Relaxed structures: TaMnFe

A uniaxial stress strained TaMnFe along [100]. Positive strain is tensile. Indices refer to the conventional cell of the ordered crystal (Amm2). On the hexagonal axes of the simpler crystal in which Mn and Fe aren't told apart, [100] is of the type <0001>. The atoms and the rest of the lattice relaxed, so that the only stress is the imposed one.

TaMnFe (Amm2), -1% uniaxial strain along [100], spin-polarized, relaxed in PBEsol (VASP):
{"group": "Amm2", "cell": {"a": 7.751, "b": 4.724, "c": 8.142}, "sites": [["Fe", "4c", 0.2482, 0, 0.0006], ["Fe", "4d", 0, 0.2439, 0.4124], ["Mn", "2a", 0, 0, 0.1688], ["Mn", "2b", 0.5, 0, 0.8285], ["Mn", "4e", 0.5, 0.2417, 0.587], ["Ta", "4c", 0.1839, 0, 0.6672], ["Ta", "4c", 0.3131, 0, 0.3341]]}

TaMnFe (Amm2), -2% uniaxial strain along [100], spin-polarized, relaxed in PBEsol (VASP):
{"group": "Amm2", "cell": {"a": 7.672, "b": 4.739, "c": 8.167}, "sites": [["Fe", "4c", 0.2485, 0, 0.0008], ["Fe", "4d", 0, 0.2434, 0.4122], ["Mn", "2a", 0, 0, 0.1689], ["Mn", "2b", 0.5, 0, 0.8281], ["Mn", "4e", 0.5, 0.2413, 0.5871], ["Ta", "4c", 0.1842, 0, 0.6672], ["Ta", "4c", 0.3126, 0, 0.3341]]}

TaMnFe (Amm2), -3% uniaxial strain along [100], spin-polarized, relaxed in PBEsol (VASP):
{"group": "Amm2", "cell": {"a": 7.594, "b": 4.754, "c": 8.192}, "sites": [["Fe", "4c", 0.2488, 0, 0.0011], ["Fe", "4d", 0, 0.243, 0.412], ["Mn", "2a", 0, 0, 0.1689], ["Mn", "2b", 0.5, 0, 0.8276], ["Mn", "4e", 0.5, 0.241, 0.5872], ["Ta", "4c", 0.1845, 0, 0.6673], ["Ta", "4c", 0.3121, 0, 0.3342]]}

TaMnFe (Amm2), -3% uniaxial strain along [100], other dimensions held, spin-polarized, relaxed in PBEsol (VASP):
{"group": "Amm2", "cell": {"a": 7.594, "b": 4.711, "c": 8.118}, "sites": [["Fe", "4c", 0.2478, 0, 0.0007], ["Fe", "4d", 0, 0.2432, 0.4121], ["Mn", "2a", 0, 0, 0.1695], ["Mn", "2b", 0.5, 0, 0.8281], ["Mn", "4e", 0.5, 0.2416, 0.5871], ["Ta", "4c", 0.1842, 0, 0.6671], ["Ta", "4c", 0.3125, 0, 0.3342]]}
